CaMg2Tl4Al2 (C2/m)

CaMg2Tl4Al2 was built from Ca3Ga4Al2 (C2/m) by replacing Ga by Tl, then replacing 66.7% of the Ca by Mg in an ordered pattern.

VASP relaxed the cell in r2SCAN, with PBE PAW potentials (Mg, Al, Ca_sv, Tl_d), a 450 eV cutoff, Gaussian smearing of 0.1 eV. A copy was also relaxed with PBEsol (VASP), the machine-learned potential MACE-MPA-0 and WC (GPAW).

Computing times, on virtual CPUs of a shared Intel Xeon server
Method | k-points | One run
r2SCAN (VASP) | 8×8×4 | not given
PBEsol (VASP) | 8×8×4 | not given
WC (GPAW) | 8×8×4 | 2.9 min on 8 CPUs
MACE-MPA-0 | n/a | under 1 s on 1 CPU
One run is the wall time to compute the 9-atom cell from scratch, at fixed geometry with those k-points, plus any analysis of its bands, orbitals and charges, which differs between methods.

Optical values are for the mean permittivity over polarisations, from direct transitions, broadened by 0.1 eV or more, and lack excitons, local fields and phonons. They have a k-mesh of their own (12×12×6), which can leave them a few per cent off. Free electrons have Gaussian fillings of 0.2 eV here, and an assumed damping of 0.1 eV. In tests on known metals, the reflectance of orange or red light was typically 5 points off, but up to 30 in coloured ones such as copper and gold. In tests on known crystals, the index and extinction at 193 nm were typically 0.1 off, and at times 0.6. The density of states is a broadened average over interpolated bands, and can be 20% or more from the value at the Fermi level itself.

The crystal is monoclinic (C2/m). Its primitive cell in extended XYZ format, in Å:
9
Lattice="5.4105 -2.6063 -0.4667 5.4105 2.6063 -0.4667 -3.3698 0 8.1633" pbc="T T T"
Al 1.775 0 5.466
Al 5.676 0 1.764
Ca 0 0 0
Mg 2.649 0 2.467
Mg 4.803 0 4.762
Tl -0.311 0 3.36
Tl 7.762 0 3.87
Tl 0.124 0 7.775
Tl 7.327 0 -0.545

Property | r2SCAN | PBEsol | MACE-MPA-0 | WC
Formation energy (eV/atom) | −0.009 | −0.042 | 0.000 | −0.060
Volume per atom (Å³) | 24.67 | 24.06 | 25.73 | 24.05
Reflectance at 589 nm (%) | 74.5 | 77.4 | n/a | n/a
Refractive index at 589 nm | 2.25 | 1.90 | n/a | n/a
Extinction coefficient at 193 nm | 1.80 | 1.70 | n/a | n/a
Bulk modulus (GPa) | n/a | n/a | 32 | n/a
Density of states within 0.4 eV of E_F (states/eV per atom) | 0.36 | 0.41 | n/a | 0.40

It has no band gap in r2SCAN.

At 0 K, MACE-MPA-0 finds a vibration that is very soft or unstable.